Relaxed structures: YBi3Mo4N12

In YBi3Mo4N12, every Y atom was replaced by Al, La or Lu. Each began in the structure of YBi3Mo4N12, and the atoms and the lattice relaxed within its symmetry.

YBi3Mo4N12 (C2), relaxed in HSE06 (VASP):
{"group": "C2", "cell": {"a": 10.875, "b": 9.866, "c": 6.179, "beta": 108.13}, "sites": [["Bi", "2a", 0, 0.2787, 0], ["Bi", "2a", 0, 0.8964, 0], ["Bi", "2b", 0, 0.7207, 0.5], ["Mo", "4c", 0.2093, 0.4106, 0.5002], ["Mo", "4c", 0.2101, 0.5886, 0.0038], ["N", "4c", 0.1094, 0.8921, 0.4104], ["N", "4c", 0.112, 0.1168, 0.8942], ["N", "4c", 0.1263, 0.7412, 0.8944], ["N", "4c", 0.1303, 0.2564, 0.3995], ["N", "4c", 0.161, 0.527, 0.252], ["N", "4c", 0.1649, 0.4725, 0.7549], ["Y", "2b", 0, 0.0939, 0.5]]}

YBi3Mo4N12 (C2), relaxed in vdW-DF3-opt2 (Quantum ESPRESSO):
{"group": "C2", "cell": {"a": 10.828, "b": 9.788, "c": 6.153, "beta": 107.13}, "sites": [["Bi", "2a", 0, 0.2847, 0], ["Bi", "2a", 0, 0.9022, 0], ["Bi", "2b", 0, 0.7151, 0.5], ["Mo", "4c", 0.2072, 0.4108, 0.5065], ["Mo", "4c", 0.2083, 0.5879, 0.0097], ["N", "4c", 0.1107, 0.8939, 0.4085], ["N", "4c", 0.1119, 0.1134, 0.8929], ["N", "4c", 0.1305, 0.7442, 0.8895], ["N", "4c", 0.1315, 0.2531, 0.3947], ["N", "4c", 0.1552, 0.537, 0.2657], ["N", "4c", 0.1586, 0.4623, 0.7676], ["Y", "2b", 0, 0.0928, 0.5]]}

AlBi3Mo4N12 (C2), relaxed in PBEsol (VASP):
{"group": "C2", "cell": {"a": 10.548, "b": 9.498, "c": 5.958, "beta": 106.93}, "sites": [["Al", "2b", 0, 0.0957, 0.5], ["Bi", "2a", 0, 0.2805, 0], ["Bi", "2a", 0, 0.912, 0], ["Bi", "2b", 0, 0.7246, 0.5], ["Mo", "4c", 0.2021, 0.4064, 0.5139], ["Mo", "4c", 0.2093, 0.587, 0.0297], ["N", "4c", 0.1045, 0.1071, 0.8476], ["N", "4c", 0.1104, 0.9129, 0.4206], ["N", "4c", 0.1259, 0.2391, 0.4187], ["N", "4c", 0.1374, 0.5356, 0.2686], ["N", "4c", 0.1387, 0.7483, 0.897], ["N", "4c", 0.1581, 0.4571, 0.7832]]}

AlBi3Mo4N12 (C2), relaxed in r2SCAN (VASP):
{"group": "C2", "cell": {"a": 10.623, "b": 9.584, "c": 6.002, "beta": 107.38}, "sites": [["Al", "2b", 0, 0.1005, 0.5], ["Bi", "2a", 0, 0.2763, 0], ["Bi", "2a", 0, 0.9106, 0], ["Bi", "2b", 0, 0.728, 0.5], ["Mo", "4c", 0.2027, 0.4061, 0.5114], ["Mo", "4c", 0.21, 0.5873, 0.0278], ["N", "4c", 0.1038, 0.1073, 0.8464], ["N", "4c", 0.1105, 0.9118, 0.4219], ["N", "4c", 0.126, 0.2397, 0.4204], ["N", "4c", 0.1381, 0.7477, 0.9005], ["N", "4c", 0.139, 0.5314, 0.2622], ["N", "4c", 0.1608, 0.4612, 0.7778]]}

LaBi3Mo4N12 (C2), relaxed in PBEsol (VASP):
{"group": "C2", "cell": {"a": 10.847, "b": 10.03, "c": 6.203, "beta": 107.37}, "sites": [["Bi", "2a", 0, 0.2886, 0], ["Bi", "2a", 0, 0.8904, 0], ["Bi", "2b", 0, 0.7104, 0.5], ["La", "2b", 0, 0.091, 0.5], ["Mo", "4c", 0.2115, 0.4108, 0.5096], ["Mo", "4c", 0.2115, 0.5895, 0.0062], ["N", "4c", 0.1098, 0.8786, 0.4003], ["N", "4c", 0.1135, 0.1242, 0.9092], ["N", "4c", 0.1215, 0.7375, 0.8901], ["N", "4c", 0.126, 0.2652, 0.3869], ["N", "4c", 0.1645, 0.4676, 0.7666], ["N", "4c", 0.1791, 0.5364, 0.2765]]}

LaBi3Mo4N12 (C2), relaxed in r2SCAN (VASP):
{"group": "C2", "cell": {"a": 10.963, "b": 10.178, "c": 6.231, "beta": 107.45}, "sites": [["Bi", "2a", 0, 0.2893, 0], ["Bi", "2a", 0, 0.8827, 0], ["Bi", "2b", 0, 0.7106, 0.5], ["La", "2b", 0, 0.0923, 0.5], ["Mo", "4c", 0.2146, 0.4096, 0.5082], ["Mo", "4c", 0.2148, 0.591, 0.0057], ["N", "4c", 0.1087, 0.8748, 0.4015], ["N", "4c", 0.1136, 0.1311, 0.9085], ["N", "4c", 0.1192, 0.7345, 0.8924], ["N", "4c", 0.1258, 0.2676, 0.3901], ["N", "4c", 0.1727, 0.4713, 0.7657], ["N", "4c", 0.1857, 0.5326, 0.2738]]}

LaBi3Mo4N12 (C2), relaxed in vdW-DF3-opt2 (Quantum ESPRESSO):
{"group": "C2", "cell": {"a": 10.873, "b": 10.068, "c": 6.218, "beta": 107.03}, "sites": [["Bi", "2a", 0, 0.2897, 0], ["Bi", "2a", 0, 0.8911, 0], ["Bi", "2b", 0, 0.7094, 0.5], ["La", "2b", 0, 0.0907, 0.5], ["Mo", "4c", 0.2111, 0.411, 0.5109], ["Mo", "4c", 0.2111, 0.5894, 0.0074], ["N", "4c", 0.1103, 0.8791, 0.4004], ["N", "4c", 0.1137, 0.1231, 0.9102], ["N", "4c", 0.1229, 0.7378, 0.8898], ["N", "4c", 0.1271, 0.265, 0.3869], ["N", "4c", 0.1634, 0.4654, 0.7699], ["N", "4c", 0.178, 0.5386, 0.2796]]}

LuBi3Mo4N12 (C2), relaxed in PBEsol (VASP):
{"group": "C2", "cell": {"a": 10.761, "b": 9.691, "c": 6.104, "beta": 107.24}, "sites": [["Bi", "2a", 0, 0.2835, 0], ["Bi", "2a", 0, 0.9043, 0], ["Bi", "2b", 0, 0.7169, 0.5], ["Lu", "2b", 0, 0.0927, 0.5], ["Mo", "4c", 0.2065, 0.4104, 0.5063], ["Mo", "4c", 0.2082, 0.5877, 0.0116], ["N", "4c", 0.1104, 0.8969, 0.4104], ["N", "4c", 0.111, 0.1126, 0.887], ["N", "4c", 0.1304, 0.2507, 0.3979], ["N", "4c", 0.1307, 0.7449, 0.8901], ["N", "4c", 0.1512, 0.5355, 0.2632], ["N", "4c", 0.1585, 0.4627, 0.7677]]}

LuBi3Mo4N12 (C2), relaxed in r2SCAN (VASP):
{"group": "C2", "cell": {"a": 10.85, "b": 9.795, "c": 6.154, "beta": 107.59}, "sites": [["Bi", "2a", 0, 0.2793, 0], ["Bi", "2a", 0, 0.9012, 0], ["Bi", "2b", 0, 0.7207, 0.5], ["Lu", "2b", 0, 0.094, 0.5], ["Mo", "4c", 0.2073, 0.4101, 0.503], ["Mo", "4c", 0.2088, 0.5882, 0.0084], ["N", "4c", 0.11, 0.8967, 0.4119], ["N", "4c", 0.1113, 0.1135, 0.8876], ["N", "4c", 0.1295, 0.7442, 0.8928], ["N", "4c", 0.1307, 0.2516, 0.4005], ["N", "4c", 0.1538, 0.531, 0.2566], ["N", "4c", 0.1615, 0.4671, 0.7616]]}
